Monoclinic Au4Al4TeSe7 from first principles

This crystal was built from AuInTe2 (I-42m) by replacing 87.5% of the Te by Se in an ordered pattern, then replacing In by Al.

We optimised the atoms and lattice with plane-wave PBEsol in VASP, keeping the symmetry. We then ran the hybrid HSE06 (VASP) on the result. For comparison we relaxed it with the machine-learned potential SevenNet-l3i5.

Computing times, on virtual CPUs of a shared Intel Xeon server
Method | k-points | One run
PBEsol (VASP) | 4×3×3 | 4.3 min on 1 CPU
r2SCAN (VASP) | 4×3×3 | 3.8 min on 2 CPUs
mTASK (VASP) | 4×3×3 | 8.3 min on 1 CPU
HSE06 (VASP) | 2×2×2 | 3.2 min on 12 CPUs
SevenNet-l3i5 | n/a | under 1 s on 1 CPU
One run is the wall time to compute the 16-atom cell from scratch, at fixed geometry with those k-points, plus any analysis of its bands, orbitals and charges, which differs between methods.

Spin-orbit coupling is left out of the properties listed below, though the crystal holds Te.

Property | Method and value
Band gap (eV) | PBEsol gives 1.63, HSE06 gives 2.47
Formation energy (eV/atom) | PBEsol gives −0.431, SevenNet-l3i5 gives −0.521
Volume per atom (Å³) | PBEsol gives 25.79, SevenNet-l3i5 gives 27.93
Bulk modulus (GPa) | SevenNet-l3i5 gives 20

In PBEsol the gap is indirect; the valence edge is mainly Se p, Te p and Au d.

At 0 K, SevenNet-l3i5 finds no imaginary vibration at the zone centre.

The crystal is monoclinic (Pm). Its primitive cell in POSCAR format:
Au4Al4TeSe7
1.0
-2.7862 -2.7862 -6.4915
2.8393 2.8393 -6.539
5.6285 -5.6285 0
Al Se Te Au
4 7 1 4
Direct
0.9952 0.4919 0.7527
0.5045 0.9996 0.2436
0.5045 0.9996 0.7564
0.9952 0.4919 0.2473
0.1423 0.1338 0.7016
0.6316 0.6416 0.1995
0.5652 0.1632 0
0.0475 0.65 0.5
0.1423 0.1338 0.2984
0.6316 0.6416 0.8005
0.156 0.5563 0
0.6903 0.0755 0.5
0.3884 0.4077 0.5
0.8919 0.8872 0
0.1122 0.1019 0
0.6012 0.6243 0.5